Ag2CuSnS4 (I-42m)

Ag2CuSnS4 was derived from Ag2ZnSnS4 (I-42m) by replacing Zn by Cu.

Structure relaxed by r2SCAN in the program VASP. Also run on that structure: the hybrid HSE06 (VASP). Relaxed separately: PBEsol (GPAW) and the machine-learned potential PET-OMat-S.

Computing times, on virtual CPUs of a shared Intel Xeon server
Method | k-points | One run
r2SCAN (VASP) | 7×7×7 | not given
r2SCAN (GPAW) | 7×7×7 | 3.4 min on 8 CPUs
PBEsol (GPAW) | 7×7×7 | 3.6 min on 2 CPUs
r2SCAN+D3(BJ) (GPAW) | 7×7×7 | 3.6 min on 6 CPUs
MS-PBEl (VASP) | 7×7×7 | not given
HSE06 (VASP) | 6×6×6 | not given
PET-OMat-S | n/a | under 1 s on 1 CPU
One run is the wall time to compute the 8-atom cell from scratch, at fixed geometry with those k-points, plus any analysis of its bands, orbitals and charges, which differs between methods. HSE06 (VASP) takes its exact exchange from every second k-point along each axis.

The formation energy's elemental references include the S8 molecule. HSE06 tends to make a metal's bands too wide and its moments too large, so a GGA is often nearer to measurement. The density of states is a broadened average over interpolated bands, and can be 20% or more from the value at the Fermi level itself.

The crystal is tetragonal (I-42m). Its primitive cell in POSCAR format:
Ag2CuSnS4
1.0
-5.4338 0 0
0 5.4338 0
2.7169 -2.7169 -5.9748
S Cu Ag Sn
4 1 2 1
Direct
0.6474 0.6474 0.7707
0.3526 0.8767 0.2293
0.1233 0.1233 0.7707
0.8767 0.3526 0.2293
0 0 0
0.25 0.75 0.5
0.75 0.25 0.5
0.5 0.5 0

At 0 K, PET-OMat-S finds no imaginary vibration in a supercell of 64 atoms.

Formation energy (eV/atom): r2SCAN gives −0.306, PBEsol gives −0.244, PET-OMat-S gives −0.233
Volume per atom (Å³): r2SCAN gives 22.05, PBEsol gives 21.47, PET-OMat-S gives 22.62
Bulk modulus (GPa): PET-OMat-S gives 59
Density of states at E_F (states/eV per atom): r2SCAN gives 0.61, HSE06 gives 0.46, PBEsol gives 0.56

It has no band gap in r2SCAN, and the states at the Fermi level are mainly S p, Cu d and Ag d. It has none in HSE06 either.